Relaxed structures: TaW4N5

One point defect at a time was put into TaW4N5: W vacancy (site 1 of 2); W vacancy (site 2 of 2); Ta-on-W antisite (site 2 of 2). The perfect cell has 40 atoms. Its lattice was held, and the atoms relaxed.

TaW4N5 (P-6m2), relaxed in r2SCAN:
{"group": "P-6m2", "cell": {"a": 2.874, "c": 14.395}, "sites": [["N", "1d", "1/3", "2/3", 0.5], ["N", "2h", "1/3", "2/3", 0.1012], ["N", "2h", "1/3", "2/3", 0.2985], ["Ta", "1a", 0, 0, 0], ["W", "2g", 0, 0, 0.2008], ["W", "2g", 0, 0, 0.4005]]}

A neutral W vacancy (site 1 of 2) in TaW4N5 (P-6m2), 40-atom cell, relaxed in r2SCAN:
{"group": "P3m1", "cell": {"a": 5.748, "c": 14.395}, "sites": [["N", "1b", "1/3", "2/3", 0.1024], ["N", "1b", "1/3", "2/3", 0.3006], ["N", "1b", "1/3", "2/3", 0.5093], ["N", "1b", "1/3", "2/3", 0.7056], ["N", "1b", "1/3", "2/3", 0.8933], ["N", "3d", 0.3302, 0.1651, 0.5062], ["N", "3d", 0.3323, 0.1662, 0.099], ["N", "3d", 0.335, 0.1675, 0.293], ["N", "3d", 0.3377, 0.1689, 0.6991], ["N", "3d", 0.3416, 0.1708, 0.8988], ["Ta", "1a", 0, 0, 0.9902], ["Ta", "3d", 0.5022, 0.0045, 0.9977], ["W", "1a", 0, 0, 0.1987], ["W", "1a", 0, 0, 0.411], ["W", "1a", 0, 0, 0.6125], ["W", "3d", 0.0013, 0.5006, 0.7996], ["W", "3d", 0.5022, 0.0043, 0.6019], ["W", "3d", 0.5025, 0.0049, 0.1982], ["W", "3d", 0.5093, 0.0185, 0.399]]}

A neutral W vacancy (site 1 of 2) in TaW4N5 (P-6m2), 40-atom cell, relaxed in PBEsol:
{"group": "P3m1", "cell": {"a": 5.729, "c": 14.315}, "sites": [["N", "1b", "1/3", "2/3", 0.1024], ["N", "1b", "1/3", "2/3", 0.3024], ["N", "1b", "1/3", "2/3", 0.5082], ["N", "1b", "1/3", "2/3", 0.7055], ["N", "1b", "1/3", "2/3", 0.8932], ["N", "3d", 0.3307, 0.1654, 0.5043], ["N", "3d", 0.3321, 0.1661, 0.0992], ["N", "3d", 0.335, 0.1675, 0.2951], ["N", "3d", 0.3365, 0.1683, 0.6993], ["N", "3d", 0.341, 0.1705, 0.8985], ["Ta", "1a", 0, 0, 0.9909], ["Ta", "3d", 0.5022, 0.0044, 0.9979], ["W", "1a", 0, 0, 0.2], ["W", "1a", 0, 0, 0.4086], ["W", "1a", 0, 0, 0.6112], ["W", "3d", 0.5, 0, 0.7993], ["W", "3d", 0.502, 0.004, 0.1986], ["W", "3d", 0.5021, 0.0041, 0.6014], ["W", "3d", 0.505, 0.0099, 0.3993]]}

A neutral W vacancy (site 2 of 2) in TaW4N5 (P-6m2), 40-atom cell, relaxed in r2SCAN:
{"group": "P3m1", "cell": {"a": 5.748, "c": 14.395}, "sites": [["N", "1b", "1/3", "2/3", 0.1062], ["N", "1b", "1/3", "2/3", 0.3057], ["N", "1b", "1/3", "2/3", 0.4929], ["N", "1b", "1/3", "2/3", 0.6925], ["N", "1b", "1/3", "2/3", 0.8958], ["N", "3d", 0.3302, 0.1651, 0.6989], ["N", "3d", 0.3339, 0.1669, 0.1042], ["N", "3d", 0.3339, 0.167, 0.9011], ["N", "3d", 0.337, 0.1685, 0.2979], ["N", "3d", 0.3377, 0.1688, 0.5006], ["Ta", "1a", 0, 0, 0.002], ["Ta", "3d", 0.5009, 0.0018, 0.0012], ["W", "1a", 0, 0, 0.209], ["W", "1a", 0, 0, 0.5876], ["W", "1a", 0, 0, 0.7944], ["W", "3d", 0.0015, 0.5007, 0.4003], ["W", "3d", 0.5019, 0.0039, 0.2026], ["W", "3d", 0.5031, 0.0063, 0.5989], ["W", "3d", 0.5054, 0.0108, 0.7988]]}

A neutral W vacancy (site 2 of 2) in TaW4N5 (P-6m2), 40-atom cell, relaxed in PBEsol:
{"group": "P3m1", "cell": {"a": 5.729, "c": 14.315}, "sites": [["N", "1b", "1/3", "2/3", 0.1061], ["N", "1b", "1/3", "2/3", 0.3054], ["N", "1b", "1/3", "2/3", 0.4931], ["N", "1b", "1/3", "2/3", 0.694], ["N", "1b", "1/3", "2/3", 0.8965], ["N", "3d", 0.331, 0.1655, 0.6987], ["N", "3d", 0.3336, 0.1668, 0.1041], ["N", "3d", 0.334, 0.167, 0.9002], ["N", "3d", 0.3362, 0.1681, 0.2986], ["N", "3d", 0.3366, 0.1683, 0.5002], ["Ta", "1a", 0, 0, 0.0017], ["Ta", "3d", 0.5008, 0.0016, 0.0011], ["W", "1a", 0, 0, 0.2089], ["W", "1a", 0, 0, 0.5888], ["W", "1a", 0, 0, 0.7949], ["W", "3d", 0.0001, 0.5, 0.4003], ["W", "3d", 0.5019, 0.0038, 0.2027], ["W", "3d", 0.5025, 0.0049, 0.5988], ["W", "3d", 0.5032, 0.0065, 0.7986]]}

A neutral Ta-on-W antisite (site 2 of 2) in TaW4N5 (P-6m2), 40-atom cell, relaxed in r2SCAN:
{"group": "P3m1", "cell": {"a": 5.748, "c": 14.395}, "sites": [["N", "1b", "1/3", "2/3", 0.1], ["N", "1b", "1/3", "2/3", 0.3004], ["N", "1b", "1/3", "2/3", 0.4983], ["N", "1b", "1/3", "2/3", 0.701], ["N", "1b", "1/3", "2/3", 0.8994], ["N", "3d", 0.3331, 0.1665, 0.8986], ["N", "3d", 0.3337, 0.1668, 0.4996], ["N", "3d", 0.334, 0.167, 0.2989], ["N", "3d", 0.3347, 0.1673, 0.1015], ["N", "3d", 0.3355, 0.1678, 0.7018], ["Ta", "1a", 0, 0, 0.0002], ["Ta", "1a", 0, 0, 0.3999], ["Ta", "3d", 0.0001, 0.5001, 0.9998], ["W", "1a", 0, 0, 0.2001], ["W", "1a", 0, 0, 0.6008], ["W", "1a", 0, 0, 0.7989], ["W", "3d", 0.0041, 0.502, 0.7994], ["W", "3d", 0.006, 0.503, 0.5994], ["W", "3d", 0.0077, 0.5038, 0.2007], ["W", "3d", 0.5003, 0.0005, 0.4005]]}

A neutral Ta-on-W antisite (site 2 of 2) in TaW4N5 (P-6m2), 40-atom cell, relaxed in PBEsol:
{"group": "P3m1", "cell": {"a": 5.729, "c": 14.315}, "sites": [["N", "1b", "1/3", "2/3", 0.1009], ["N", "1b", "1/3", "2/3", 0.2996], ["N", "1b", "1/3", "2/3", 0.4991], ["N", "1b", "1/3", "2/3", 0.7005], ["N", "1b", "1/3", "2/3", 0.8989], ["N", "3d", 0.3329, 0.1665, 0.8986], ["N", "3d", 0.3338, 0.1669, 0.4999], ["N", "3d", 0.3339, 0.1669, 0.2989], ["N", "3d", 0.3343, 0.1671, 0.1015], ["N", "3d", 0.3348, 0.1674, 0.7014], ["Ta", "1a", 0, 0, 0.0002], ["Ta", "1a", 0, 0, 0.4001], ["Ta", "3d", 0, 0.5, 0.9998], ["W", "1a", 0, 0, 0.2004], ["W", "1a", 0, 0, 0.6004], ["W", "1a", 0, 0, 0.7989], ["W", "3d", 0.0016, 0.5008, 0.7992], ["W", "3d", 0.003, 0.5015, 0.5996], ["W", "3d", 0.0042, 0.5021, 0.2008], ["W", "3d", 0.5003, 0.0006, 0.4005]]}
